Relaxed structures: Si2GeSn

One point defect at a time was put into Si2GeSn: Si vacancy; Ge vacancy; Si-on-Sn antisite. The perfect cell has 32 atoms. Its lattice was held, and the atoms relaxed.

Si2GeSn (P-4m2), relaxed in r2SCAN (VASP):
{"group": "P-4m2", "cell": {"a": 4.082, "c": 5.8}, "sites": [["Ge", "1b", 0.5, 0.5, 0], ["Si", "2g", 0, 0.5, 0.2315], ["Sn", "1d", 0, 0, 0.5]]}

A neutral Si vacancy in Si2GeSn (P-4m2), 32-atom cell, relaxed in r2SCAN (VASP):
{"group": "Fmm2", "cell": {"a": 16.327, "b": 16.327, "c": 11.599}, "sites": [["Ge", "8c", 0, 0.1247, 0.8724], ["Ge", "8c", 0, 0.1249, 0.3725], ["Ge", "16e", 0.2488, 0.1237, 0.8761], ["Si", "4a", 0, 0, 0.2569], ["Si", "8b", 0.25, 0.25, 0.2607], ["Si", "8c", 0, 0.2491, 0.7598], ["Si", "8d", 0.2378, 0, 0.7576], ["Si", "16e", 0.1232, 0.1227, 0.4903], ["Si", "16e", 0.1238, 0.1254, 0.9899], ["Sn", "8d", 0.099, 0, 0.6316], ["Sn", "8d", 0.1305, 0, 0.1248], ["Sn", "16e", 0.1248, 0.2483, 0.625]]}

A neutral Si vacancy in Si2GeSn (P-4m2), 32-atom cell, relaxed in PBEsol (Quantum ESPRESSO):
{"group": "Fmm2", "cell": {"a": 16.297, "b": 16.297, "c": 11.564}, "sites": [["Ge", "8c", 0, 0.1205, 0.8669], ["Ge", "8c", 0, 0.1248, 0.3732], ["Ge", "16e", 0.2489, 0.1237, 0.8767], ["Si", "4a", 0, 0, 0.2568], ["Si", "8b", 0.25, 0.25, 0.2608], ["Si", "8c", 0, 0.2488, 0.7609], ["Si", "8d", 0.238, 0, 0.7579], ["Si", "16e", 0.123, 0.1252, 0.9887], ["Si", "16e", 0.1232, 0.1219, 0.4915], ["Sn", "8d", 0.0979, 0, 0.6353], ["Sn", "8d", 0.1306, 0, 0.1244], ["Sn", "16e", 0.1243, 0.2486, 0.6245]]}

A neutral Ge vacancy in Si2GeSn (P-4m2), 32-atom cell, relaxed in r2SCAN (VASP):
{"group": "I-42m", "cell": {"a": 11.545, "c": 11.599}, "sites": [["Ge", "2b", 0, 0, 0.5], ["Ge", "4c", 0, 0.5, 0], ["Ge", "8i", 0.248, 0.248, 0.4991], ["Si", "8i", 0.1147, 0.1147, 0.9148], ["Si", "8i", 0.1232, 0.1232, 0.3794], ["Si", "16j", 0.1241, 0.3712, 0.618], ["Sn", "16j", 0.0039, 0.2432, 0.7607]]}

A neutral Ge vacancy in Si2GeSn (P-4m2), 32-atom cell, relaxed in PBEsol (Quantum ESPRESSO):
{"group": "I-42m", "cell": {"a": 11.524, "c": 11.564}, "sites": [["Ge", "2b", 0, 0, 0.5], ["Ge", "4c", 0, 0.5, 0], ["Ge", "8i", 0.2484, 0.2484, 0.9982], ["Si", "8i", 0.1052, 0.1052, 0.9244], ["Si", "8i", 0.1246, 0.1246, 0.3794], ["Si", "16j", 0.1245, 0.3707, 0.6187], ["Sn", "16j", 0.0056, 0.2407, 0.7627]]}

A neutral Si-on-Sn antisite in Si2GeSn (P-4m2), 32-atom cell, relaxed in r2SCAN (VASP):
{"group": "I-42m", "cell": {"a": 11.545, "c": 11.599}, "sites": [["Ge", "16j", 0.0008, 0.2474, 0.7467], ["Si", "2b", 0, 0, 0.5], ["Si", "8i", 0.1168, 0.1168, 0.3755], ["Si", "8i", 0.1261, 0.1261, 0.8654], ["Si", "16j", 0.1246, 0.3731, 0.1356], ["Sn", "2a", 0, 0, 0], ["Sn", "4c", 0, 0.5, 0], ["Sn", "8i", 0.2481, 0.2481, 0.5002]]}

A neutral Si-on-Sn antisite in Si2GeSn (P-4m2), 32-atom cell, relaxed in LDA (GPAW):
{"group": "I-42m", "cell": {"a": 11.446, "c": 11.481}, "sites": [["Ge", "16j", 0.0007, 0.2475, 0.7468], ["Si", "2b", 0, 0, 0.5], ["Si", "8i", 0.117, 0.117, 0.3754], ["Si", "8i", 0.1261, 0.1261, 0.8658], ["Si", "16j", 0.1246, 0.3731, 0.1353], ["Sn", "2a", 0, 0, 0], ["Sn", "4c", 0, 0.5, 0], ["Sn", "8i", 0.248, 0.248, 0.5001]]}

A neutral Si-on-Sn antisite in Si2GeSn (P-4m2), 32-atom cell, relaxed in r2SCAN+rVV10 (VASP):
{"group": "I-42m", "cell": {"a": 11.538, "c": 11.6}, "sites": [["Ge", "16j", 0.0008, 0.2473, 0.7466], ["Si", "2b", 0, 0, 0.5], ["Si", "8i", 0.1166, 0.1166, 0.3755], ["Si", "8i", 0.1261, 0.1261, 0.8651], ["Si", "16j", 0.1245, 0.373, 0.136], ["Sn", "2a", 0, 0, 0], ["Sn", "4c", 0, 0.5, 0], ["Sn", "8i", 0.2481, 0.2481, 0.5001]]}
